Computed properties of ScYPt2 (Amm2)

ScYPt2 was modelled from CaYPt2 (Amm2) by replacing Ca by Sc.

The geometry is from r2SCAN (our DFT code, 500 eV cutoff) under symmetry constraints. Values from PBEsol (our DFT code) follow a separate relaxation.

Computing times, on virtual CPUs of a shared AMD EPYC server
Method | k-points | One run
r2SCAN (our DFT code) | 9×11×11 | 83 s on 1 CPU
PBEsol (our DFT code) | 9×11×11 | 58 s on 1 CPU
SCAN+rVV10 (VASP) | 9×11×11 | not given
r2SCAN+rVV10 (VASP) | 9×11×11 | not given
HSE06 (our DFT code) | 7×9×9 | 73 s on 4 CPUs
One run is the wall time to compute the 4-atom cell from scratch, at fixed geometry with those k-points, plus any analysis of its bands, orbitals and charges, which differs between methods.

The plasma energy is the unscreened one, from the bands' slopes on the Fermi surface, which was sampled on a fine grid of its own, and not on the k-mesh. It is not the plasmon's energy, which is shifted by transitions between bands. Among metals that have been measured, Drude fits to optical data mostly come within 10% of such values for simple and noble metals. They are up to about 40% lower for transition metals and their compounds, and lower still for strongly correlated ones. The mean over directions is a root mean square. Spin-orbit coupling can matter with Pt: in tests on metals with 5d elements, it lowered the plasma energy by 5% typically and 17% at most. The resistivity is only the part that phonons cause in a perfect, ordered crystal, by the Boltzmann equation with harmonic phonons and no thermal expansion. In tests, half of 74 compounds measured 1.1 to 2 times r2SCAN's value, or 1.2 to 2.1 times PBEsol's, in part from their defects. A quarter measured more, carbides often several times as much, and a few about a third less than was computed. Spin-orbit coupling is left out, and can matter with Pt: in tests with Ta, W, Re, Ir and Pt, leaving it out put the resistivity 4 to 36% low. The mean over directions is the inverse of the mean conductivity, and is near a polycrystal's value.

data_ScYPt2
_symmetry_space_group_name_H-M 'Amm2'
_symmetry_Int_Tables_number 38
_cell_length_a 4.409
_cell_length_b 3.626
_cell_length_c 10.223
_cell_angle_alpha 90
_cell_angle_beta 90
_cell_angle_gamma 90
loop_
_atom_site_label
_atom_site_fract_x
_atom_site_fract_y
_atom_site_fract_z
Sc1 0 0 0.0043
Y1 0.5 0 0.282
Pt1 0 0 0.7275
Pt2 0.5 0 0.553

Property | r2SCAN | PBEsol
Formation energy (eV/atom) | −1.301 | −1.164
Volume per atom (Å³) | 20.43 | 19.87
Resistivity from phonons at 300 K (mean over directions), in μΩ cm | 21.8 | 21.6
Drude plasma energy (mean over directions), in eV | 4.60 | 4.55

It has no band gap in r2SCAN. It has none in HSE06 either.

At 0 K, r2SCAN finds no imaginary vibration in a supercell of 192 atoms.